Crystal record: V8Si5Ge3 (Cm)

This crystal was derived from Ti8Si5Ge3 (Cm; itself made from TiSi by substitution) by replacing Ti by Zr, then replacing Zr by V.

Method
We optimised the atoms and lattice with plane-wave PBE in VASP, keeping the symmetry. For comparison we relaxed it with the machine-learned potential PET-OMat-S and r2SCAN (VASP).

Computing times, on virtual CPUs of a shared server
Method | k-points | One run
PBE (VASP) | 5×5×5 | 2.3 min on 12 CPUs
r2SCAN (VASP) | 5×5×5 | 2.5 min on 16 CPUs
PET-OMat-S | n/a | under 1 s on 1 CPU
One run is the wall time to compute the 16-atom cell from scratch, at fixed geometry with those k-points, plus any analysis of its bands, orbitals and charges, which differs between methods.

A machine-learned potential finds that this structure, once disturbed, distorts and gains at least 57 meV per atom. The density of states is a broadened average over interpolated bands, and can be 20% or more from the value at the Fermi level itself.

Properties
Formation energy (eV/atom): PBE gives −0.228, PET-OMat-S gives −0.225
Volume per atom (Å³): PBE gives 13.71, PET-OMat-S gives 13.74, r2SCAN gives 13.46
Density of states within 0.4 eV of E_F (states/eV per atom): PBE gives 0.90, r2SCAN gives 0.80

It has no band gap in PBE, and the states at the Fermi level are mainly V d.

Stability
At 0 K, PET-OMat-S finds it unstable, with imaginary vibration at the zone centre (down to 104i cm⁻¹).

Structure
The crystal is monoclinic (Cm). Its primitive cell in extended XYZ format, in Å:
16
Lattice="4.8439 -3.9469 0.5584 4.8439 3.9469 0.5584 1.0744 0 5.8608" pbc="T T T"
Si 5.932 -1.784 5.03
Si 2.349 0 1.493
Si 4.09 0 4.946
Si 5.932 1.784 5.03
Si 7.705 0 5.001
V 3.177 -1.557 3.262
V 5.971 0 3.246
V 4.708 0 0.909
V 8.552 1.633 6.624
V 3.177 1.557 3.262
V 10.124 0 4.479
V 1.693 0 5.492
V 8.552 -1.633 6.624
Ge 5.408 -2.117 2.116
Ge 5.408 2.117 2.116
Ge 8.327 0 2.504